Relaxed structures: Ti2O3

In Ti2O3, every Ti atom was replaced by Sc, V or In. Each began in the structure of Ti2O3, and the atoms and the lattice relaxed within its symmetry.

Sc2O3 (Pnma), relaxed in PBE (VASP):
{"group": "Pnma", "cell": {"a": 8.279, "b": 3.069, "c": 8.372}, "sites": [["O", "4c", 0.0482, 0.75, 0.8709], ["O", "4c", 0.1144, 0.25, 0.4389], ["O", "4c", 0.2263, 0.75, 0.184], ["Sc", "4c", 0.0038, 0.25, 0.6862], ["Sc", "4c", 0.1858, 0.25, 0.0103]]}

V2O3 (Pnma), spin-polarized, relaxed in PBE (VASP):
{"group": "Pnma", "cell": {"a": 7.24, "b": 2.73, "c": 9.55}, "sites": [["O", "4c", 0.0272, 0.75, 0.8882], ["O", "4c", 0.1228, 0.25, 0.3964], ["O", "4c", 0.2233, 0.25, 0.6496], ["V", "4c", 0.0305, 0.75, 0.2628], ["V", "4c", 0.2129, 0.25, 0.9998]]}

In2O3 (Pnma), unstable to distortion according to a learned potential, relaxed in PBE (VASP):
{"group": "Pnma", "cell": {"a": 7.712, "b": 3.127, "c": 10.343}, "sites": [["In", "4c", 0.0175, 0.75, 0.2599], ["In", "4c", 0.225, 0.25, 0.0028], ["O", "4c", 0.0429, 0.75, 0.8893], ["O", "4c", 0.1035, 0.25, 0.3939], ["O", "4c", 0.2363, 0.25, 0.6487]]}

V2O3 (Pnma), held on the lattice of Ti2O3, spin-polarized, relaxed in PBE (VASP):
{"group": "Pnma", "cell": {"a": 7.878, "b": 2.852, "c": 8.198}, "sites": [["O", "4c", 0.0456, 0.75, 0.8732], ["O", "4c", 0.1149, 0.25, 0.4399], ["O", "4c", 0.224, 0.75, 0.1809], ["V", "4c", 0.0005, 0.75, 0.3071], ["V", "4c", 0.1843, 0.25, 0.0125]]}
